Relaxed structures: CaIrSn3

One point defect at a time was put into CaIrSn3: Ir-on-Ca antisite; Sn interstitial; H interstitial. The perfect cell has 25 atoms. Its lattice was held, and the atoms relaxed.

A neutral Ir-on-Ca antisite in CaIrSn3 (I4mm), 25-atom cell, relaxed in r2SCAN:
25
Lattice="-7.1506 -2.3835 5.5297 -2.3835 7.1506 5.5297 -7.1506 -2.3835 -5.5297" pbc="T T T"
Sn -9.237 -2.423 -2.894
Sn -7.003 0.016 -2.551
Ir -1.455 0.015 -0.134
Ca -9.447 -0.227 -0.038
Ca -4.609 -0.067 0.032
Sn -8.553 3.655 0.209
Sn -11.903 -2.334 0.809
Sn -4.728 2.265 2.516
Sn -7.231 4.795 2.648
Sn -9.46 -2.433 2.789
Sn -11.866 -0.024 2.753
Sn -9.376 2.368 2.881
Ir -4.842 4.582 3.651
Ir -9.508 0.017 3.834
Ir -4.485 0.034 3.785
Sn -6.986 -0.693 4.03
Ir -14.198 0.077 3.965
Ir -9.436 4.759 4.086
Ca -6.915 2.614 5.402
Ca -11.953 2.299 5.474
Sn -4.482 4.725 6.201
Sn -9.274 0.046 6.374
Sn -9.401 4.625 6.594
Sn -6.9 4.775 8.22
Sn -9.45 2.278 8.42

A neutral Ir-on-Ca antisite in CaIrSn3 (I4mm), 25-atom cell, relaxed in PBEsol:
25
Lattice="-7.1182 -2.3727 5.4935 -2.3727 7.1182 5.4935 -7.1182 -2.3727 -5.4935" pbc="T T T"
Sn -9.205 -2.4 -2.907
Sn -6.989 0.018 -2.474
Ir -1.452 0.027 -0.161
Ca -9.478 -0.318 -0.07
Ca -4.554 -0.031 0.028
Sn -8.501 3.712 0.224
Sn -11.941 -2.395 0.779
Sn -4.713 2.282 2.446
Sn -9.485 -2.441 2.727
Sn -11.831 -0.052 2.699
Sn -7.213 4.761 2.694
Sn -9.333 2.338 2.875
Ir -4.816 4.566 3.647
Ir -4.477 0.059 3.731
Ir -9.504 -0.019 3.816
Sn -6.974 -0.697 3.878
Ir -14.105 0.085 4.002
Ir -9.436 4.72 4.088
Ca -11.831 2.296 5.423
Ca -6.847 2.61 5.37
Sn -4.397 4.695 6.177
Sn -9.165 0.087 6.342
Sn -9.33 4.632 6.593
Sn -6.811 4.744 8.18
Sn -9.392 2.305 8.431

A neutral Sn interstitial in CaIrSn3 (I4mm), 25-atom cell, relaxed in r2SCAN:
26
Lattice="-7.1506 -2.3835 5.5297 -2.3835 7.1506 5.5297 -7.1506 -2.3835 -5.5297" pbc="T T T"
Sn -7.266 0.084 -2.915
Sn -9.534 -2.374 -2.72
Ir -7.151 -2.316 -1.73
Ca -5.454 -0.124 -0.089
Sn -2.395 0.011 -0.081
Ca -9.246 -0.086 -0.047
Sn -11.945 -2.115 0.796
Sn -11.772 1.866 0.933
Sn -7.153 2.397 0.991
Sn -9.53 -2.374 2.443
Sn -7.145 -0.083 2.71
Sn -7.155 4.873 2.711
Sn -9.54 2.335 2.819
Sn -4.758 2.454 2.814
Sn -11.886 -0.139 3.069
Ir -4.766 -0.044 3.8
Ir -9.437 -0.135 3.978
Ir -14.299 0.012 3.983
Ir -4.861 4.921 3.979
Ca -7.144 2.395 5.347
Ca -16.013 2.533 5.444
Ca -12.209 2.486 5.482
Sn -9.503 4.513 6.324
Sn -9.674 0.544 6.46
Sn -7.035 4.706 8.146
Sn -9.563 2.542 8.604

A neutral Sn interstitial in CaIrSn3 (I4mm), 25-atom cell, relaxed in PBEsol:
26
Lattice="-7.1182 -2.3727 5.4935 -2.3727 7.1182 5.4935 -7.1182 -2.3727 -5.4935" pbc="T T T"
Sn -7.221 0.129 -2.917
Sn -9.491 -2.363 -2.715
Ir -7.124 -2.287 -1.734
Ca -13.553 -4.479 -0.088
Ca -5.433 -0.245 -0.089
Ca -9.112 -0.144 -0.056
Sn -2.376 0.011 -0.062
Sn -11.889 -1.934 0.776
Sn -11.736 1.726 0.913
Sn -7.118 2.384 1.044
Sn -9.49 -2.362 2.421
Sn -7.094 -0.146 2.639
Sn -7.142 4.912 2.639
Sn -9.539 2.314 2.777
Sn -4.696 2.453 2.776
Sn -11.806 -0.133 3.23
Ir -4.74 -0.063 3.76
Ir -9.326 -0.137 3.975
Ir -14.236 0.011 4.022
Ir -4.91 4.904 3.976
Ca -7.116 2.383 5.083
Ca -12.244 2.537 5.438
Sn -9.465 4.326 6.269
Sn -9.618 0.67 6.405
Sn -7.016 4.639 8.071
Sn -9.548 2.526 8.725

A neutral H interstitial in CaIrSn3 (I4mm), 25-atom cell, relaxed in r2SCAN:
26
Lattice="-7.1506 -2.3835 5.5297 -2.3835 7.1506 5.5297 -7.1506 -2.3835 -5.5297" pbc="T T T"
Ca -7.164 -2.318 -5.459
Sn -9.534 -2.352 -2.81
Sn -7.15 -0.022 -2.69
Ca -9.559 -0.113 0.03
Ca -4.686 0.006 0.026
Sn -12.006 -2.386 0.826
Sn -7.205 2.288 0.892
Sn -9.576 -2.498 2.604
Sn -7.164 -0.082 2.785
Sn -11.885 -0.05 2.789
Sn -4.779 2.349 2.753
Sn -7.186 4.731 2.754
Sn -9.546 2.259 2.861
Ir -4.761 -0.049 3.832
Ir -9.559 4.696 3.842
Ir -14.248 -0.013 3.904
Ir -4.822 4.72 3.865
Ir -9.523 -0.228 3.987
H -9.486 -1.527 4.962
Ca -12.092 2.375 5.489
Ca -7.031 2.468 5.524
Sn -9.501 4.717 6.356
Sn -4.677 4.755 6.389
Sn -9.523 0.328 6.5
Sn -7.1 4.726 8.258
Sn -9.527 2.487 8.511

A neutral H interstitial in CaIrSn3 (I4mm), 25-atom cell, relaxed in PBEsol:
26
Lattice="-7.1182 -2.3727 5.4935 -2.3727 7.1182 5.4935 -7.1182 -2.3727 -5.4935" pbc="T T T"
Sn -9.491 -2.326 -2.819
Sn -7.116 -0.011 -2.667
Ca -9.513 -0.15 0.022
Ca -4.673 -0.009 0.015
Ca -14.253 -4.659 0.061
Sn -11.958 -2.376 0.826
Sn -7.193 2.269 0.896
Sn -9.535 -2.488 2.587
Sn -4.762 2.344 2.718
Sn -7.165 4.711 2.725
Sn -11.821 -0.051 2.763
Sn -7.129 -0.094 2.759
Sn -9.502 2.249 2.869
Ir -4.733 -0.041 3.803
Ir -9.525 4.685 3.821
Ir -4.814 4.698 3.843
Ir -14.17 0.001 3.882
Ir -9.474 -0.229 3.965
H -9.462 -1.536 4.954
Ca -12.056 2.361 5.438
Ca -6.973 2.462 5.472
Sn -9.451 4.664 6.328
Sn -4.629 4.732 6.356
Sn -9.474 0.351 6.461
Sn -7.054 4.712 8.19
Sn -9.484 2.479 8.489
